AgSnCl3 (R-3)

The starting structure is a calculated one from the Alexandria database (agm003714111).

How was it computed?
We optimised the atoms and lattice with plane-wave HSE06 in VASP, keeping the symmetry. We then ran r2SCAN+rVV10 (VASP) on the result. For comparison we relaxed it with r2SCAN (VASP) and the machine-learned potential PET-MAD-S 1.6.

Computing times, on virtual CPUs of a shared Intel Xeon server
Method | k-points | One run
HSE06 (VASP) | 2×2×2 | 3.8 min on 2 CPUs
r2SCAN (VASP) | 4×4×4 | 3.8 min on 1 CPU
r2SCAN+rVV10 (VASP) | 4×4×4 | 8 min on 1 CPU
MGGAC (VASP) | 4×4×4 | 4.1 min on 1 CPU
HSE12 (VASP) | 3×3×3 | 2.5 min on 16 CPUs
PET-MAD-S 1.6 | n/a | under 1 s on 1 CPU
One run is the wall time to compute the 10-atom cell from scratch, at fixed geometry with those k-points, plus any analysis of its bands, orbitals and charges, which differs between methods. Semilocal runs correct the energies, forces and stresses of HSE06 (VASP) for a coarse k-mesh, and a single run's time leaves them out.

The HSE06 k-mesh is coarse, which can put its gap about 0.05 eV off.

Where are the atoms?
The crystal is trigonal, R-3 (No. 148, hexagonal axes), with a = 7.347 Å, c = 18.319 Å. Its sites are Cl 18f (0.3710, 0.0669, 0.0812); Ag 6c (0, 0, 0.1355); Sn 6c (0, 0, 0.3435). Ag has 6 Cl at 2.71 to 2.98 Å; Sn has 6 Cl at 2.66 to 3.10 Å.

What does the calculation predict?
Property | Method and value
Band gap (eV) | HSE06 gives 3.77, r2SCAN gives 3.02, r2SCAN+rVV10 gives 3.01
Formation energy (eV/atom) | HSE06 gives −0.829, r2SCAN gives −0.895, PET-MAD-S 1.6 gives −0.922
Volume per atom (Å³) | HSE06 gives 28.55, r2SCAN gives 27.34, PET-MAD-S 1.6 gives 27.45
Bulk modulus (GPa) | PET-MAD-S 1.6 gives 23
Harmonic-mean electron mass (m_e) | r2SCAN gives 0.746, r2SCAN+rVV10 gives 0.665
Harmonic-mean hole mass (m_e) | r2SCAN gives 1.67, r2SCAN+rVV10 gives 1.63
Shear modulus (GPa) | PET-MAD-S 1.6 gives 3
Debye temperature from elasticity (K) | PET-MAD-S 1.6 gives 96
Highest TO phonon at Γ (cm⁻¹) | PET-MAD-S 1.6 gives 240

In HSE06 the gap is indirect.

What is known of its stability?
At 0 K, PBEsol in the program GPAW finds no imaginary vibration at the zone centre.